Relaxed structures: AlTaTe4

Sheets with different numbers of (100) layers were taken from layered AlTaTe4, stacked as in the bulk. Indices refer to the conventional cell of the ordered crystal (P2/m). On the hexagonal axes of the simpler crystal in which Al and Ta aren't told apart, (100) is of the type {0001}. Each sheet stands free in vacuum, and its atoms and in-plane lattice relaxed.

A sheet of AlTaTe4 (P2/m), 1 layer, relaxed in PBE+D3(BJ) (VASP):
6
Lattice="3.6444 0 0 0 6.8445 0 0 0 16.46" pbc="T T F"
Te 1.822 5.668 6.47
Te 0 2.24 6.555
Ta 0 0 8.23
Al 1.822 3.422 8.23
Te 0 4.604 9.905
Te 1.822 1.176 9.99

A sheet of AlTaTe4 (P2/m), 2 layers, relaxed in PBE+D3(BJ) (VASP):
12
Lattice="3.6625 0 0 0 6.8381 0 0 0 22.8031" pbc="T T F"
Te 1.831 5.697 6.378
Te 0 2.196 6.479
Al 1.831 3.461 8.055
Ta 0 6.795 8.209
Te 0 4.542 9.793
Te 1.831 1.166 9.906
Te 1.831 5.735 12.897
Te 0 2.359 13.01
Ta 0 0.106 14.594
Al 1.831 3.44 14.748
Te 0 4.706 16.324
Te 1.831 1.204 16.425
